Relaxed structures: Si6CGe5

Biaxial strain was applied to Si6CGe5 in the (0001) plane. Positive strain is tensile. Indices refer to the conventional cell of the ordered crystal (P3m1). The atoms and the rest of the lattice relaxed, so that the only stress is the imposed one.

Si6CGe5 (P3m1), -0.8% biaxial strain in the (0001) plane, relaxed in PBE (GPAW):
{"group": "P3m1", "cell": {"a": 3.815, "c": 18.935}, "sites": [["C", "1b", "1/3", "2/3", 0.0457], ["Ge", "1a", 0, 0, 0.368], ["Ge", "1a", 0, 0, 0.8897], ["Ge", "1b", "1/3", "2/3", 0.542], ["Ge", "1c", "2/3", "1/3", 0.1942], ["Ge", "1c", "2/3", "1/3", 0.7159], ["Si", "1a", 0, 0, 0.0173], ["Si", "1a", 0, 0, 0.4957], ["Si", "1b", "1/3", "2/3", 0.1465], ["Si", "1b", "1/3", "2/3", 0.6698], ["Si", "1c", "2/3", "1/3", 0.3215], ["Si", "1c", "2/3", "1/3", 0.8438]]}

Si6CGe5 (P3m1), +0.8% biaxial strain in the (0001) plane, relaxed in PBE (GPAW):
{"group": "P3m1", "cell": {"a": 3.877, "c": 18.82}, "sites": [["C", "1b", "1/3", "2/3", 0.0458], ["Ge", "1a", 0, 0, 0.3676], ["Ge", "1a", 0, 0, 0.8888], ["Ge", "1b", "1/3", "2/3", 0.5415], ["Ge", "1c", "2/3", "1/3", 0.1939], ["Ge", "1c", "2/3", "1/3", 0.7152], ["Si", "1a", 0, 0, 0.0172], ["Si", "1a", 0, 0, 0.4963], ["Si", "1b", "1/3", "2/3", 0.1471], ["Si", "1b", "1/3", "2/3", 0.6703], ["Si", "1c", "2/3", "1/3", 0.3222], ["Si", "1c", "2/3", "1/3", 0.8441]]}

Si6CGe5 (P3m1), +1.6% biaxial strain in the (0001) plane, relaxed in PBE (GPAW):
{"group": "P3m1", "cell": {"a": 3.907, "c": 18.766}, "sites": [["C", "1b", "1/3", "2/3", 0.0458], ["Ge", "1a", 0, 0, 0.3674], ["Ge", "1a", 0, 0, 0.8884], ["Ge", "1b", "1/3", "2/3", 0.5412], ["Ge", "1c", "2/3", "1/3", 0.1937], ["Ge", "1c", "2/3", "1/3", 0.7149], ["Si", "1a", 0, 0, 0.0173], ["Si", "1a", 0, 0, 0.4966], ["Si", "1b", "1/3", "2/3", 0.1473], ["Si", "1b", "1/3", "2/3", 0.6705], ["Si", "1c", "2/3", "1/3", 0.3225], ["Si", "1c", "2/3", "1/3", 0.8443]]}

Si6CGe5 (P3m1), +1.6% biaxial strain in the (0001) plane, other dimensions held, relaxed in PBE (GPAW):
{"group": "P3m1", "cell": {"a": 3.907, "c": 18.877}, "sites": [["C", "1b", "1/3", "2/3", 0.0461], ["Ge", "1a", 0, 0, 0.3675], ["Ge", "1a", 0, 0, 0.8885], ["Ge", "1b", "1/3", "2/3", 0.5413], ["Ge", "1c", "2/3", "1/3", 0.1938], ["Ge", "1c", "2/3", "1/3", 0.715], ["Si", "1a", 0, 0, 0.0172], ["Si", "1a", 0, 0, 0.4965], ["Si", "1b", "1/3", "2/3", 0.1472], ["Si", "1b", "1/3", "2/3", 0.6704], ["Si", "1c", "2/3", "1/3", 0.3223], ["Si", "1c", "2/3", "1/3", 0.8442]]}
